Computed properties of Ta3VC4 (C2/m)

Ta3VC4 was modelled from Ta3NbC4 (C2/m; itself made from TaC by substitution) by replacing Nb by V.

How was it computed?
Structure relaxed by PBE in the program VASP. Relaxed separately: the machine-learned potential PET-OMat-S.

Computing times, on virtual CPUs of a shared server
Method | k-points | One run
PBE (VASP) | 12×12×7 | 2.4 min on 4 CPUs
LAK (VASP) | 12×12×7 | 4.6 min on 8 CPUs
PET-OMat-S | n/a | under 1 s on 1 CPU
One run is the wall time to compute the 8-atom cell from scratch, at fixed geometry with those k-points, plus any analysis of its bands, orbitals and charges, which differs between methods.

The density of states is a broadened average over interpolated bands, and can be 20% or more from the value at the Fermi level itself. The formation energy's elemental references include diamond-cubic C.

Where are the atoms?
The crystal is monoclinic (C2/m). Its primitive cell in POSCAR format:
Ta3VC4
1.0
-0.8999 -1.5628 -5.0826
-0.8999 1.5628 -5.0826
5.4181 0 -0.0052
C V Ta
4 1 3
Direct
0.1214 0.1214 0.3784
0.624 0.624 0.87
0.376 0.376 0.13
0.8786 0.8786 0.6216
0.5 0.5 0.5
0 0 0
0.2476 0.2476 0.7447
0.7524 0.7524 0.2553

What does the calculation predict?
Property | PBE | PET-OMat-S
Formation energy (eV/atom) | −0.587 | −0.575
Volume per atom (Å³) | 10.76 | 10.77
Bulk modulus (GPa) | n/a | 297
Density of states at E_F (states/eV per atom) | 0.43 | n/a

It has no band gap in PBE, and the states at the Fermi level are mainly V d and Ta d.

What is known of its stability?
At 0 K, PET-OMat-S finds it unstable, with imaginary vibration in a supercell of 64 atoms (down to 99i cm⁻¹).